Crystal record: Ge5Te7 (C2/m)

This crystal was modelled from Sn5Se7 (C2/m) by replacing Sn by Ge, then replacing Se by Te.

We optimised the atoms and lattice with plane-wave r2SCAN in VASP, keeping the symmetry. For comparison we relaxed it with PBEsol (GPAW).

Computing times, on virtual CPUs of a shared Intel Xeon server
Method | k-points | One run
r2SCAN (VASP) | 9×9×3 | not given
r2SCAN (GPAW) | 9×9×3 | 6.8 min on 8 CPUs
PBEsol (GPAW) | 9×9×3 | 2.3 min on 6 CPUs
r2SCAN-L (VASP) | 9×9×3 | not given
r2SCAN+rVV10 (VASP) | 9×9×3 | not given
One run is the wall time to compute the 12-atom cell from scratch, at fixed geometry with those k-points, plus any analysis of its bands, orbitals and charges, which differs between methods.

An atom moved by 1.9 Å as the cell relaxed, so its bonds may not be those that it was built with. The cell's proportions changed by 41% as it relaxed. A machine-learned potential finds that this structure, once disturbed, distorts and gains at least 5 meV per atom. The density of states is a broadened average over interpolated bands, and can be 20% or more from the value at the Fermi level itself.

Property | r2SCAN | PBEsol
Formation energy (eV/atom) | 0.018 | −0.045
Volume per atom (Å³) | 28.18 | 26.48
Density of states within 0.4 eV of E_F (states/eV per atom) | 0.51 | 0.51

It has no band gap in r2SCAN, and the states at the Fermi level are mainly Te p and Ge s. The machine-learned potential MACE-MPA-0 has no result, as it relaxes the crystal to another structure.

The crystal is monoclinic (C2/m). Its primitive cell in extended XYZ format, in Å:
12
Lattice="6.7505 -2.0168 1.1353 6.7505 2.0168 1.1353 -0.7016 0 12.3001" pbc="T T T"
Te 6.4 0 7.285
Te 11.9 0 11.834
Te 0.899 0 2.737
Te 2.457 0 8.452
Te 10.342 0 6.119
Te 4.801 0 1.675
Te 7.998 0 12.896
Ge 0 0 0
Ge 1.711 0 5.739
Ge 11.088 0 8.831
Ge 5.793 0 4.256
Ge 7.007 0 10.315